Relaxed structures: HgZn3S4

In HgZn3S4, one Hg atom in 4 was replaced by Ag, Cd or In. All runs used one cell of 32 atoms, in which the atoms and the lattice relaxed.

HgZn3S4 (P-43m), relaxed in SG4 (VASP):
{"group": "P-43m", "cell": {"a": 5.484}, "sites": [["Hg", "1a", 0, 0, 0], ["S", "4e", 0.2643, 0.2643, 0.7357], ["Zn", "3c", 0, 0.5, 0.5]]}

HgZn3S4 (P-43m), relaxed in r2SCAN+D3(BJ)-ATM+SOC (our DFT code):
{"group": "P-43m", "cell": {"a": 5.494}, "sites": [["Hg", "1a", 0, 0, 0], ["S", "4e", 0.2639, 0.2639, 0.7361], ["Zn", "3c", 0, 0.5, 0.5]]}

Ag substituting for Hg in HgZn3S4 (P-43m), 1 in 4, relaxed in r2SCAN (our DFT code):
{"group": "I-43m", "cell": {"a": 11.009}, "sites": [["Ag", "2a", 0, 0, 0], ["Hg", "6b", 0, 0, 0.5], ["S", "8c", 0.13, 0.13, 0.87], ["S", "24g", 0.1322, 0.1322, 0.3677], ["Zn", "24g", 0.0012, 0.2484, 0.7516]]}

Ag substituting for Hg in HgZn3S4 (P-43m), 1 in 4, relaxed in PBEsol (our DFT code):
{"group": "I-43m", "cell": {"a": 10.931}, "sites": [["Ag", "2a", 0, 0, 0], ["Hg", "6b", 0, 0, 0.5], ["S", "8c", 0.1292, 0.1292, 0.8708], ["S", "24g", 0.1321, 0.1321, 0.3678], ["Zn", "24g", 0.0014, 0.2483, 0.7517]]}

Ag substituting for Hg in HgZn3S4 (P-43m), 1 in 4, relaxed in SG4 (VASP):
{"group": "I-43m", "cell": {"a": 10.931}, "sites": [["Ag", "2a", 0, 0, 0], ["Hg", "6b", 0, 0, 0.5], ["S", "8c", 0.1291, 0.1291, 0.8709], ["S", "24g", 0.1323, 0.1323, 0.3677], ["Zn", "24g", 0.0013, 0.2483, 0.7517]]}

Ag substituting for Hg in HgZn3S4 (P-43m), 1 in 4, relaxed in r2SCAN+D3(BJ)-ATM+SOC (our DFT code):
{"group": "I-43m", "cell": {"a": 10.959}, "sites": [["Ag", "2a", 0, 0, 0], ["Hg", "6b", 0, 0, 0.5], ["S", "8c", 0.13, 0.13, 0.87], ["S", "24g", 0.132, 0.132, 0.3679], ["Zn", "24g", 0.0012, 0.2485, 0.7515]]}

Ag substituting for Hg in HgZn3S4 (P-43m), 1 in 4, relaxed in HSE06 (our DFT code):
{"group": "I-43m", "cell": {"a": 11.068}, "sites": [["Ag", "2a", 0, 0, 0], ["Hg", "6b", 0, 0, 0.5], ["S", "8c", 0.1301, 0.1301, 0.8699], ["S", "24g", 0.1315, 0.1315, 0.3684], ["Zn", "24g", 0.0011, 0.2485, 0.7515]]}

Cd substituting for Hg in HgZn3S4 (P-43m), 1 in 4, relaxed in r2SCAN (our DFT code):
{"group": "I-43m", "cell": {"a": 11.036}, "sites": [["Cd", "2a", 0, 0, 0], ["Hg", "6b", 0, 0, 0.5], ["S", "8c", 0.1311, 0.1311, 0.8689], ["S", "24g", 0.1322, 0.3678, 0.6322], ["Zn", "24g", 0.0003, 0.2499, 0.7501]]}

Cd substituting for Hg in HgZn3S4 (P-43m), 1 in 4, relaxed in PBEsol (our DFT code):
{"group": "I-43m", "cell": {"a": 10.961}, "sites": [["Cd", "2a", 0, 0, 0], ["Hg", "6b", 0, 0, 0.5], ["S", "8c", 0.131, 0.131, 0.869], ["S", "24g", 0.132, 0.3679, 0.6321], ["Zn", "24g", 0.0002, 0.2498, 0.7502]]}

Cd substituting for Hg in HgZn3S4 (P-43m), 1 in 4, relaxed in SG4 (VASP):
{"group": "I-43m", "cell": {"a": 10.964}, "sites": [["Cd", "2a", 0, 0, 0], ["Hg", "6b", 0, 0, 0.5], ["S", "8c", 0.1312, 0.1312, 0.8688], ["S", "24g", 0.1321, 0.3678, 0.6322], ["Zn", "24g", 0.0002, 0.2499, 0.7501]]}

Cd substituting for Hg in HgZn3S4 (P-43m), 1 in 4, relaxed in r2SCAN+D3(BJ)-ATM+SOC (our DFT code):
{"group": "I-43m", "cell": {"a": 10.986}, "sites": [["Cd", "2a", 0, 0, 0], ["Hg", "6b", 0, 0, 0.5], ["S", "8c", 0.1312, 0.1312, 0.8688], ["S", "24g", 0.132, 0.132, 0.368], ["Zn", "24g", 0.0003, 0.2499, 0.7501]]}

Cd substituting for Hg in HgZn3S4 (P-43m), 1 in 4, relaxed in HSE06 (our DFT code):
{"group": "I-43m", "cell": {"a": 11.091}, "sites": [["Cd", "2a", 0, 0, 0], ["Hg", "6b", 0, 0, 0.5], ["S", "8c", 0.1307, 0.1307, 0.8693], ["S", "24g", 0.1315, 0.1315, 0.3685], ["Zn", "24g", 0.0003, 0.2499, 0.7501]]}

In substituting for Hg in HgZn3S4 (P-43m), 1 in 4, relaxed in r2SCAN (our DFT code):
{"group": "I-43m", "cell": {"a": 11.09}, "sites": [["Hg", "6b", 0, 0, 0.5], ["In", "2a", 0, 0, 0], ["S", "8c", 0.1305, 0.1305, 0.8695], ["S", "24g", 0.132, 0.3669, 0.6331], ["Zn", "24g", 0.0021, 0.2514, 0.2514]]}

In substituting for Hg in HgZn3S4 (P-43m), 1 in 4, relaxed in PBEsol (our DFT code):
{"group": "I-43m", "cell": {"a": 11.014}, "sites": [["Hg", "6b", 0, 0, 0.5], ["In", "2a", 0, 0, 0], ["S", "8c", 0.1312, 0.1312, 0.8688], ["S", "24g", 0.1317, 0.3674, 0.6326], ["Zn", "24g", 0.0019, 0.2513, 0.2513]]}

In substituting for Hg in HgZn3S4 (P-43m), 1 in 4, relaxed in SG4 (VASP):
{"group": "I-43m", "cell": {"a": 11.014}, "sites": [["Hg", "6b", 0, 0, 0.5], ["In", "2a", 0, 0, 0], ["S", "8c", 0.1311, 0.1311, 0.8689], ["S", "24g", 0.1319, 0.3672, 0.6328], ["Zn", "24g", 0.0019, 0.2512, 0.2512]]}

In substituting for Hg in HgZn3S4 (P-43m), 1 in 4, relaxed in r2SCAN+D3(BJ)-ATM+SOC (our DFT code):
{"group": "I-43m", "cell": {"a": 11.039}, "sites": [["Hg", "6b", 0, 0, 0.5], ["In", "2a", 0, 0, 0], ["S", "8c", 0.1309, 0.1309, 0.8691], ["S", "24g", 0.1318, 0.3673, 0.6327], ["Zn", "24g", 0.0019, 0.2515, 0.2515]]}
